Crystal record: PbSnNb2O6 (P4/mmm)

PbSnNb2O6 was built from PbSnHf2O6 (P4/mmm; itself made from PbZrO3 by substitution) by replacing Hf by Nb.

How was it computed?
We optimised the atoms and lattice with plane-wave PBEsol in VASP, keeping the symmetry. For comparison we relaxed it with the machine-learned potential MACE-MPA-0.

Computing times, on virtual CPUs of a shared server
Method | k-points | One run
PBEsol (VASP) | 7×7×4 | 2 min on 1 CPU
LAK (VASP) | 7×7×4 | 3.2 min on 2 CPUs
MACE-MPA-0 | n/a | under 1 s on 1 CPU
One run is the wall time to compute the 10-atom cell from scratch, at fixed geometry with those k-points, plus any analysis of its bands, orbitals and charges, which differs between methods.

A machine-learned potential finds that this structure, once disturbed, distorts and gains at least 14 meV per atom. The density of states is a broadened average over interpolated bands, and can be 20% or more from the value at the Fermi level itself.

Where are the atoms?
{"space_group": "P4/mmm (No. 123)", "abc_angstrom": [4.031, 4.031, 8.05], "angles": [90, 90, 90], "sites": [["O", "1a", 0, 0, 0], ["O", "4i", 0, 0.5, 0.2506], ["O", "1b", 0, 0, 0.5], ["Sn", "1d", 0.5, 0.5, 0.5], ["Nb", "2g", 0, 0, 0.2508], ["Pb", "1c", 0.5, 0.5, 0]]}

What does the calculation predict?
Property | PBEsol | MACE-MPA-0
Formation energy (eV/atom) | −2.065 | −2.021
Volume per atom (Å³) | 13.08 | 13.94
Bulk modulus (GPa) | n/a | 185
Density of states at E_F (states/eV per atom) | 0.41 | n/a

It has no band gap in PBEsol.

What is known of its stability?
At 0 K, MACE-MPA-0 finds it unstable, with imaginary vibration in a supercell of 40 atoms (down to 46i cm⁻¹).